Relaxed structures: NiMoO4

In NiMoO4, one Mo atom in 4 was replaced by Cu, Te or Hf. All runs used one cell of 24 atoms, in which the atoms and the lattice relaxed.

Cu substituting for Mo in NiMoO4 (P2/c), 1 in 4, spin-polarized, not the ground state, relaxed in r2SCAN:
24
Lattice="-4.3534 0 -4.8703 4.5294 0 -4.913 4.4414 -5.4938 -0.0213" pbc="T T T"
Mo 2.366 -3.675 -8.683
Ni 0.154 -0.798 -8.56
O 5.631 -4.833 -7.78
O 1.326 -2.116 -7.695
O 3.343 -3.375 -7
O -0.872 -0.574 -7.015
Ni 4.466 -4.723 -6.158
Mo 2.331 -1.796 -6.125
O 1.125 -0.659 -5.382
O 5.647 -3.452 -5.283
O 1.318 -3.375 -5.25
O -3.35 -0.574 -5.193
O 3.335 -2.116 -4.555
O 7.914 -4.833 -4.513
O -1.169 -2.096 -4.461
O 3.441 -4.846 -4.445
Ni 0.066 -0.835 -3.669
Mo 2.295 -3.675 -3.567
O 5.574 -4.846 -2.935
O 1.301 -2.096 -2.876
O 3.367 -3.452 -2.097
O -0.993 -0.659 -1.956
Ni 4.549 -4.723 -1.222
Cu 2.243 -1.798 -1.234

Cu substituting for Mo in NiMoO4 (P2/c), 1 in 4, spin-polarized, not the ground state, relaxed in r2SCAN+rVV10:
24
Lattice="-4.3335 0 -4.8595 4.5082 0 -4.9016 4.4208 -5.4779 -0.0211" pbc="T T T"
Mo 2.355 -3.664 -8.664
Ni 0.153 -0.798 -8.541
O 5.604 -4.827 -7.759
O 1.312 -2.112 -7.679
O 3.334 -3.362 -6.983
O -0.876 -0.571 -6.998
Ni 4.445 -4.708 -6.144
Mo 2.32 -1.792 -6.111
O 1.118 -0.652 -5.365
O 5.616 -3.436 -5.278
O 1.305 -3.362 -5.24
O -3.327 -0.571 -5.182
O 7.877 -4.827 -4.506
O 3.327 -2.112 -4.543
O 3.425 -4.831 -4.439
O -1.159 -2.093 -4.45
Ni 0.066 -0.835 -3.66
Mo 2.285 -3.664 -3.558
O 5.548 -4.831 -2.924
O 1.29 -2.093 -2.871
O 3.357 -3.436 -2.085
O -0.987 -0.652 -1.956
Ni 4.528 -4.708 -1.219
Cu 2.232 -1.795 -1.231

Te substituting for Mo in NiMoO4 (P2/c), 1 in 4, spin-polarized, not the ground state, relaxed in r2SCAN:
24
Lattice="-4.5465 0 -4.9326 4.6115 0 -4.8733 4.579 -5.6401 0.0297" pbc="T T T"
Ni 0.057 -0.951 -8.58
Mo 2.411 -3.868 -8.506
O 5.721 -4.959 -7.769
O 1.344 -2.21 -7.637
O 3.381 -3.443 -6.998
O -1.065 -0.666 -6.927
Ni 4.6 -4.782 -6.094
Mo 2.33 -1.734 -6.114
O -3.433 -0.666 -5.361
O 1.145 -0.651 -5.341
O 1.28 -3.443 -5.229
O 5.907 -3.41 -5.197
O 3.316 -2.21 -4.591
O -1.222 -2.194 -4.535
O 8.097 -4.959 -4.399
O 3.513 -4.929 -4.404
Mo 2.249 -3.868 -3.721
Ni 0.024 -0.862 -3.677
O 5.694 -4.929 -2.891
O 1.271 -2.194 -2.819
O 3.3 -3.41 -2.098
O -1.096 -0.651 -2.014
Ni 4.606 -4.782 -1.201
Te 2.298 -1.91 -1.211

Te substituting for Mo in NiMoO4 (P2/c), 1 in 4, spin-polarized, not the ground state, relaxed in PBEsol:
24
Lattice="-4.4903 0 -4.9254 4.5574 0 -4.8688 4.5238 -5.5985 0.0283" pbc="T T T"
Ni 0.059 -0.923 -8.57
Mo 2.38 -3.83 -8.491
O 5.64 -4.934 -7.756
O 1.317 -2.186 -7.653
O 3.353 -3.422 -6.967
O -1.045 -0.629 -6.945
Ni 4.559 -4.758 -6.089
Mo 2.304 -1.744 -6.107
O -3.395 -0.629 -5.326
O 1.114 -0.645 -5.329
O 1.255 -3.422 -5.248
O 5.818 -3.404 -5.193
O 3.291 -2.186 -4.562
O -1.188 -2.179 -4.507
O 3.491 -4.908 -4.422
O 8.015 -4.934 -4.401
Mo 2.228 -3.83 -3.723
Ni 0.025 -0.829 -3.673
O 5.607 -4.908 -2.867
O 1.238 -2.179 -2.839
O 3.28 -3.404 -2.096
O -1.063 -0.645 -2.017
Ni 4.539 -4.758 -1.2
Te 2.27 -1.896 -1.21

Te substituting for Mo in NiMoO4 (P2/c), 1 in 4, spin-polarized, not the ground state, relaxed in r2SCAN+rVV10:
24
Lattice="-4.5222 0 -4.9165 4.5955 0 -4.8653 4.5588 -5.6199 0.0256" pbc="T T T"
Ni 0.064 -0.945 -8.559
Mo 2.407 -3.856 -8.486
O 5.701 -4.947 -7.752
O 1.339 -2.206 -7.623
O 3.379 -3.426 -6.98
O -1.056 -0.657 -6.912
Ni 4.588 -4.762 -6.082
Mo 2.325 -1.729 -6.101
O -3.411 -0.657 -5.341
O 1.143 -0.645 -5.325
O 1.272 -3.426 -5.222
O 5.879 -3.398 -5.191
O 3.312 -2.206 -4.578
O -1.207 -2.189 -4.521
O 3.504 -4.917 -4.401
O 8.067 -4.947 -4.398
Mo 2.243 -3.856 -3.715
Ni 0.027 -0.858 -3.668
O 5.669 -4.917 -2.884
O 1.262 -2.189 -2.815
O 3.293 -3.398 -2.094
O -1.088 -0.645 -2.012
Ni 4.584 -4.762 -1.203
Te 2.289 -1.901 -1.21

Hf substituting for Mo in NiMoO4 (P2/c), 1 in 4, spin-polarized, not the ground state, relaxed in r2SCAN:
24
Lattice="-4.4501 0 -4.9128 4.6302 0 -4.9591 4.5402 -5.5655 -0.0231" pbc="T T T"
Mo 2.459 -3.78 -8.649
Ni 0.158 -0.808 -8.638
O 5.775 -4.904 -7.884
O 1.376 -2.139 -7.745
O -0.811 -0.601 -7.077
O 3.399 -3.411 -7.037
Ni 4.64 -4.726 -6.187
Mo 2.383 -1.751 -6.181
O 1.19 -0.663 -5.397
O 1.367 -3.411 -5.326
O 5.873 -3.45 -5.278
O -3.504 -0.601 -5.24
O 3.389 -2.139 -4.618
O 3.518 -4.923 -4.514
O 8.071 -4.904 -4.525
O -1.144 -2.203 -4.439
Mo 2.306 -3.78 -3.714
Ni 0.068 -0.871 -3.702
O 1.28 -2.203 -2.965
O 5.698 -4.923 -2.936
O 3.343 -3.45 -2.172
O -1.055 -0.663 -2.007
Ni 4.576 -4.726 -1.263
Hf 2.293 -1.758 -1.246

Hf substituting for Mo in NiMoO4 (P2/c), 1 in 4, spin-polarized, not the ground state, relaxed in PBEsol:
24
Lattice="-4.3946 0 -4.9127 4.5709 0 -4.9576 4.4827 -5.5206 -0.0225" pbc="T T T"
Mo 2.422 -3.724 -8.657
Ni 0.154 -0.794 -8.636
O 5.695 -4.871 -7.871
O 1.35 -2.116 -7.76
O -0.807 -0.577 -7.072
O 3.38 -3.397 -7.019
Ni 4.58 -4.705 -6.184
Mo 2.352 -1.775 -6.18
O 1.15 -0.654 -5.394
O 1.323 -3.397 -5.342
O 5.768 -3.44 -5.298
O -3.455 -0.577 -5.243
O 3.353 -2.116 -4.601
O 3.484 -4.88 -4.524
O 7.973 -4.871 -4.534
O -1.129 -2.18 -4.43
Mo 2.281 -3.724 -3.703
Ni 0.066 -0.835 -3.701
O 1.261 -2.18 -2.972
O 5.613 -4.88 -2.923
O 3.33 -3.44 -2.149
O -1.018 -0.654 -2.009
Ni 4.518 -4.705 -1.264
Hf 2.263 -1.754 -1.245

Hf substituting for Mo in NiMoO4 (P2/c), 1 in 4, spin-polarized, not the ground state, relaxed in r2SCAN+rVV10:
24
Lattice="-4.4251 0 -4.8978 4.6154 0 -4.9541 4.5202 -5.5455 -0.0282" pbc="T T T"
Mo 2.457 -3.766 -8.634
Ni 0.167 -0.806 -8.62
O 5.758 -4.888 -7.869
O 1.373 -2.137 -7.734
O -0.804 -0.597 -7.068
O 3.395 -3.397 -7.023
Ni 4.627 -4.706 -6.179
Mo 2.379 -1.746 -6.172
O 1.19 -0.658 -5.384
O 1.363 -3.397 -5.32
O 5.849 -3.431 -5.274
O -3.479 -0.597 -5.219
O 3.386 -2.137 -4.609
O 3.509 -4.919 -4.508
O 8.041 -4.888 -4.53
O -1.122 -2.194 -4.428
Mo 2.301 -3.766 -3.709
Ni 0.071 -0.865 -3.694
O 1.264 -2.194 -2.961
O 5.674 -4.919 -2.937
O 3.334 -3.431 -2.171
O -1.047 -0.658 -2.005
Ni 4.556 -4.706 -1.267
Hf 2.284 -1.744 -1.246
